Crystal record: Ru2AlGa3 (C2)

Ru2AlGa3 was modelled from RuAl2 (Fddd) by replacing 75% of the Al by Ga in an ordered pattern.

The geometry is from HSE06 (VASP, 450 eV cutoff) under symmetry constraints. Values from r2SCAN (VASP), the machine-learned potential PET-OMat-S+D3(BJ) and TM (VASP) follow a separate relaxation.

Computing times, on virtual CPUs of a shared Intel Xeon server
Method | k-points | One run
HSE06 (VASP) | 4×4×4 | 20 min on 16 CPUs
r2SCAN (VASP) | 7×7×7 | 2.7 min on 2 CPUs
TM (VASP) | 7×7×7 | 4.1 min on 2 CPUs
HSE03 (VASP) | 4×4×4 | 8.7 min on 16 CPUs
PET-OMat-S+D3(BJ) | n/a | under 1 s on 1 CPU
One run is the wall time to compute the 6-atom cell from scratch, at fixed geometry with those k-points, plus any analysis of its bands, orbitals and charges, which differs between methods. Semilocal runs correct the energies, forces and stresses of HSE06 (VASP) for a coarse k-mesh, and a single run's time leaves them out.

TM is Tao and Mo's meta-GGA, which comes from an expansion of the density matrix. TM typically makes a semiconductor's gap 1.0 eV too narrow. The HSE06 k-mesh is coarse, which can put its gap about 0.05 eV off.

The crystal is monoclinic (C2). Its primitive cell in extended XYZ format, in Å:
6
Lattice="-0.005 4.0563 4.3514 2.3502 0 4.3487 2.3552 4.0563 -0.0026" pbc="T T T"
Ga 1.175 0.648 2.174
Ga 2.35 1.381 4.349
Ga 1.175 3.4 2.174
Al 2.35 6.721 4.349
Ru 3.525 6.1 6.523
Ru 2.35 4.061 4.349

At 0 K, PET-OMat-S+D3(BJ) finds no imaginary vibration in a supercell of 48 atoms.

Property | Method and value
Band gap (eV) | HSE06 gives 0.60, r2SCAN gives 0.24, TM gives 0.18
Formation energy (eV/atom) | HSE06 gives −0.646, r2SCAN gives −0.532, PET-OMat-S+D3(BJ) gives −0.481, TM gives −0.575
Volume per atom (Å³) | HSE06 gives 13.86, r2SCAN gives 13.90, PET-OMat-S+D3(BJ) gives 13.87, TM gives 13.83
Bulk modulus (GPa) | PET-OMat-S+D3(BJ) gives 172

In HSE06 the gap is indirect; the valence edge is mainly Ga p.